Relaxed structures: LaNi2Si

Films of LaNi2Si with (11-20) faces were cut to different thicknesses. Each has the bulk's composition, and bare surfaces. The in-plane lattice was held at the bulk's, and all atoms relaxed.

LaNi2Si (R-3m), relaxed in PBEsol (Quantum ESPRESSO):
{"group": "R-3m", "cell": {"a": 3.973, "c": 14.873}, "sites": [["La", "3a", 0, 0, 0], ["Ni", "6c", 0, 0, 0.1983], ["Si", "3b", 0, 0, 0.5]]}

The (11-20) surface of LaNi2Si (R-3m), 4.0 Å film, relaxed in PBEsol (Quantum ESPRESSO):
8
Lattice="6.7516 -0.004 0 -2.0751 5.0499 0 0 0 14.9894" pbc="T T F"
Ni 4.59 0.504 6.505
Ni 0.087 4.541 6.505
La 2.338 2.523 6.611
Si -1.038 2.525 6.671
Si 3.376 -0.002 8.319
La 0 0 8.378
Ni 4.5 2.015 8.484
Ni 0.177 3.031 8.484

The (11-20) surface of LaNi2Si (R-3m), 6.0 Å film, relaxed in PBEsol (Quantum ESPRESSO):
12
Lattice="6.7516 -0.004 0 -2.0751 5.0499 0 0 0 16.9787" pbc="T T F"
La 2.338 2.523 6.396
Ni 4.431 0.624 6.582
Si -1.038 2.525 6.603
Ni 0.246 4.422 6.582
La 0 0 8.489
Si 3.376 -0.002 8.489
Ni 4.448 2.145 8.489
Ni 0.228 2.901 8.489
Ni 4.431 0.624 10.397
Si -1.038 2.525 10.376
Ni 0.246 4.422 10.397
La 2.338 2.523 10.583

The (11-20) surface of LaNi2Si (R-3m), 8.0 Å film, relaxed in PBEsol (Quantum ESPRESSO):
16
Lattice="6.7516 -0.004 0 -2.0751 5.0499 0 0 0 18.9681" pbc="T T F"
La 2.338 2.523 6.421
Ni 4.414 0.626 6.567
Si -1.038 2.525 6.61
Ni 0.262 4.42 6.567
La 0 0 8.384
Si 3.376 -0.002 8.505
Ni 4.525 2.063 8.543
Ni 0.151 2.983 8.543
Ni 4.565 0.456 10.425
Ni 0.112 4.59 10.425
Si -1.038 2.525 10.463
La 2.338 2.523 10.584
Si 3.376 -0.002 12.358
Ni 4.676 1.893 12.401
Ni 0.001 3.153 12.401
La 0 0 12.547
